Computed properties of CsRbAg6Se4 (Cm)

This crystal was built from CsAg3Se2 (C2/m) by replacing 50% of the Cs by Rb in an ordered pattern.

How was it computed?
VASP relaxed the cell in HSE06, with PBE PAW potentials (Se, Rb_sv, Ag, Cs_sv), a 450 eV cutoff, Gaussian smearing of 0.1 eV, 25% exact exchange screened at 0.2 1/Å, and energies, forces and stresses corrected to twice the k-points along each axis by r2SCAN's change. A copy was also relaxed with r2SCAN (VASP).

Computing times, on virtual CPUs of a shared Intel Xeon server
Method | k-points | One run
HSE06 (VASP) | 3×3×2 | 21 min on 16 CPUs
r2SCAN (VASP) | 7×7×4 | 4.1 min on 12 CPUs
revTPSS (VASP) | 7×7×4 | 6.8 min on 6 CPUs
MS-B86bl (VASP) | 7×7×4 | 4.6 min on 6 CPUs
HSEsol (VASP) | 4×4×2 | 16 min on 16 CPUs
One run is the wall time to compute the 12-atom cell from scratch, at fixed geometry with those k-points, plus any analysis of its bands, orbitals and charges, which differs between methods. Semilocal runs correct the energies, forces and stresses of HSE06 (VASP) for a coarse k-mesh, and a single run's time leaves them out.

The HSE06 k-mesh is coarse, which can put its gap about 0.1 eV off.

Where are the atoms?
The crystal is monoclinic (Cm). Its primitive cell in POSCAR format:
CsRbAg6Se4
1.0
0 -4.4622 0
-8.4336 2.2311 0.0723
3.5973 0 -8.4555
Se Ag Rb Cs
4 6 1 1
Direct
0.8046 0.6091 0.3155
0.1963 0.3927 0.6873
0.5184 0.0368 0.2276
0.4794 0.9588 0.7716
0.9413 0.8826 0.6001
0.0575 0.115 0.4013
0.6869 0.3738 0.4354
0.3115 0.623 0.5633
0.5928 0.1855 0.6429
0.4066 0.8133 0.3579
0.8672 0.7345 0.9501
0.1374 0.2748 0.047

What is known of its stability?
At 0 K, the machine-learned potential PET-OMat-S finds no imaginary vibration in a supercell of 24 atoms.

What does the calculation predict?
Property | Method and value
Band gap (eV) | HSE06 gives 0.94, r2SCAN gives 0.42
Formation energy (eV/atom) | HSE06 gives −0.533, r2SCAN gives −0.528
Volume per atom (Å³) | HSE06 gives 26.42, r2SCAN gives 25.86

In HSE06 the conduction edge is mainly Ag s, Se s and Se p. PBEsol in the program VASP disagrees on the band gap, giving 0.00 eV. Local-orbital PBEsol in the program SIESTA disagrees on the band gap, giving 0.09 eV.